Computed properties of In2TeO6 (Cmce)

In2TeO6 was built from Bi2TeO6 (Cmce) by replacing Bi by In.

We optimised the atoms and lattice with plane-wave PBEsol in VASP, keeping the symmetry. We then ran the hybrid HSE06 (VASP) on the result. For comparison we relaxed it with r2SCAN (VASP).

Computing times, on virtual CPUs of a shared Intel Xeon server
Method | k-points | One run
PBEsol (VASP) | 4×4×4 | 2.4 min on 4 CPUs
r2SCAN (VASP) | 4×4×4 | 2.8 min on 8 CPUs
revM11 (VASP) | 2×2×2 | 8.3 min on 12 CPUs
HSE06 (VASP) | 2×2×2 | 7.5 min on 12 CPUs
One run is the wall time to compute the 18-atom cell from scratch, at fixed geometry with those k-points, plus any analysis of its bands, orbitals and charges, which differs between methods.

A machine-learned potential finds that this structure, once disturbed, distorts and gains at least 68 meV per atom. Spin-orbit coupling is left out of the properties listed below, though the crystal holds Te. Optical values are for the mean permittivity over polarisations, from direct transitions, broadened by 0.1 eV or more, and lack excitons, local fields and phonons. They have a k-mesh of their own, which can leave them a few per cent off. The onset of absorption is not the band gap. In tests on known crystals, it was typically 23% too low in PBEsol and 8% too low in r2SCAN. They have a k-mesh of their own (6×6×6), which can leave them a few per cent off. In tests on transparent crystals, the index at 589 nm was typically 11% too high in PBEsol and 6% too high in r2SCAN.

data_In2TeO6
_symmetry_space_group_name_H-M 'Cmce'
_symmetry_Int_Tables_number 64
_cell_length_a 5.411
_cell_length_b 15.676
_cell_length_c 5.166
_cell_angle_alpha 90
_cell_angle_beta 90
_cell_angle_gamma 90
loop_
_atom_site_label
_atom_site_fract_x
_atom_site_fract_y
_atom_site_fract_z
O1 0.25 0.2646 0.25
O2 0.25 0.4525 0.25
O3 0 0.1092 0.1445
Te1 0 0 0
In1 0 0.1839 0.4817

Property | PBEsol | HSE06 | r2SCAN
Band gap (eV) | 0.00 | 0.84 | 0.17
Formation energy (eV/atom) | −1.280 | n/a | −1.415
Volume per atom (Å³) | 12.17 | n/a | 12.12
Onset of strong absorption (10 per μm), in eV | n/a | n/a | 3.27
Reflectance at 589 nm (%) | 18.4 | n/a | 15.2
Refractive index at 589 nm | 2.47 | n/a | 2.27

It has no band gap in PBEsol. revM11 typically makes a semiconductor's gap 4.3 eV too wide. The hybrid revM11 in the program VASP disagrees on the band gap, giving 6.52 eV.

At 0 K, the machine-learned potential MACE-MPA-0+D3(BJ) finds it unstable, with imaginary vibration at the zone centre (down to 120i cm⁻¹).